Trigonal MgCd4Zn3S8 from first principles

The starting structure is that of ZnS (P6_3mc), with 1/2 of the Zn replaced by Cd and 1/8 of the Zn replaced by Mg in one ordered arrangement.

Method
The geometry is from r2SCAN (VASP, 450 eV cutoff) under symmetry constraints. Single-point runs followed with the hybrid HSE06 (VASP). Values from PBEsol (VASP) follow a separate relaxation.

Computing times, on virtual CPUs of a shared Intel Xeon server
Method | k-points | One run
r2SCAN (VASP) | 8×8×1 | not given
r2SCAN (GPAW) | 8×8×1 | 24 min on 8 CPUs
PBEsol (VASP) | 8×8×1 | not given
GLLB-SC (GPAW) | 8×8×1 | 3.1 min on 2 CPUs
HSE06 (VASP) | 4×4×1 | not given
DD-r2SCANH (VASP) | 4×4×1 | not given
One run is the wall time to compute the 16-atom cell from scratch, at fixed geometry with those k-points, plus any analysis of its bands, orbitals and charges, which differs between methods. One run of DD-r2SCANH (VASP) leaves out the run for its permittivity.

The formation energy's elemental references include the S8 molecule.

Structure
The crystal is trigonal (P3m1). Its primitive cell in fractional coordinates:
a, b, c = 3.997, 3.997, 26.391 Å; α, β, γ = 90°, 90°, 120°
Mg 0.3333 0.6667 0.377
S 0 0 0.584
S 0.6667 0.3333 0.9649
S 0.3333 0.6667 0.2324
S 0.6667 0.3333 0.3474
S 0.3333 0.6667 0.8319
S 0.3333 0.6667 0.4696
S 0.6667 0.3333 0.7173
S 0 0 0.0984
Zn 0.3333 0.6667 0.7436
Zn 0.6667 0.3333 0.2592
Zn 0 0 0.496
Cd 0.3333 0.6667 0.1361
Cd 0 0 0.0025
Cd 0.6667 0.3333 0.8691
Cd 0.6667 0.3333 0.6211

Properties
Property | r2SCAN | HSE06 | PBEsol
Band gap (eV) | 1.76 | 2.38 | 1.24
Formation energy (eV/atom) | −0.942 | n/a | −0.764
Volume per atom (Å³) | 22.82 | n/a | 22.37
Harmonic-mean electron mass (m_e) | 0.197 | n/a | 0.153

In r2SCAN the gap is direct; the valence edge is mainly S p; the conduction edge is mainly S s, Cd s and Zn s.

Stability
At 0 K, the machine-learned potential MACE-MPA-0 finds no imaginary vibration in a supercell of 64 atoms.